Relaxed structures: Ga4As3Sb

In Ga4As3Sb, every Sb atom was replaced by P or Bi. Each began in the structure of Ga4As3Sb, and the atoms and the lattice relaxed within its symmetry.

Ga4As3Sb (Pmm2), relaxed in PBE (GPAW):
{"group": "Pmm2", "cell": {"a": 4.158, "b": 8.321, "c": 5.876}, "sites": [["As", "1a", 0, 0, 0.7507], ["As", "2h", 0.5, 0.2426, 0.2502], ["Ga", "1c", 0.5, 0, 0.5079], ["Ga", "1d", 0.5, 0.5, 0.4751], ["Ga", "2g", 0, 0.2377, 0.008], ["Sb", "1b", 0, 0.5, 0.7499]]}

Ga4As3Sb (Pmm2), relaxed in RPBE (SIESTA):
{"group": "Pmm2", "cell": {"a": 4.219, "b": 8.444, "c": 5.962}, "sites": [["As", "1a", 0, 0, 0.7507], ["As", "2h", 0.5, 0.2429, 0.2502], ["Ga", "1c", 0.5, 0, 0.5074], ["Ga", "1d", 0.5, 0.5, 0.4756], ["Ga", "2g", 0, 0.2376, 0.0079], ["Sb", "1b", 0, 0.5, 0.7501]]}

Ga4As3P (Pmm2), relaxed in RPBE (SIESTA):
{"group": "Pmm2", "cell": {"a": 4.086, "b": 8.174, "c": 5.782}, "sites": [["As", "1a", 0, 0, 0.7504], ["As", "2h", 0.5, 0.2541, 0.25], ["Ga", "1c", 0.5, 0, 0.4959], ["Ga", "1d", 0.5, 0.5, 0.5134], ["Ga", "2g", 0, 0.2578, 0.9952], ["P", "1b", 0, 0.5, 0.75]]}

Ga4As3Bi (Pmm2), relaxed in r2SCAN (VASP):
{"group": "Pmm2", "cell": {"a": 4.12, "b": 8.258, "c": 5.839}, "sites": [["As", "1a", 0, 0, 0.7503], ["As", "2h", 0.5, 0.2391, 0.2504], ["Bi", "1b", 0, 0.5, 0.7511], ["Ga", "1c", 0.5, 0, 0.5112], ["Ga", "1d", 0.5, 0.5, 0.4625], ["Ga", "2g", 0, 0.2312, 0.012]]}

Ga4As3Bi (Pmm2), relaxed in PBE (GPAW):
{"group": "Pmm2", "cell": {"a": 4.186, "b": 8.401, "c": 5.94}, "sites": [["As", "1a", 0, 0, 0.7503], ["As", "2h", 0.5, 0.2395, 0.2505], ["Bi", "1b", 0, 0.5, 0.7515], ["Ga", "1c", 0.5, 0, 0.5106], ["Ga", "1d", 0.5, 0.5, 0.4638], ["Ga", "2g", 0, 0.2319, 0.0114]]}

Ga4As3Bi (Pmm2), relaxed in RPBE (SIESTA):
{"group": "Pmm2", "cell": {"a": 4.256, "b": 8.528, "c": 6.029}, "sites": [["As", "1a", 0, 0, 0.7504], ["As", "2h", 0.5, 0.2397, 0.2503], ["Bi", "1b", 0, 0.5, 0.7511], ["Ga", "1c", 0.5, 0, 0.5103], ["Ga", "1d", 0.5, 0.5, 0.4645], ["Ga", "2g", 0, 0.2318, 0.0116]]}
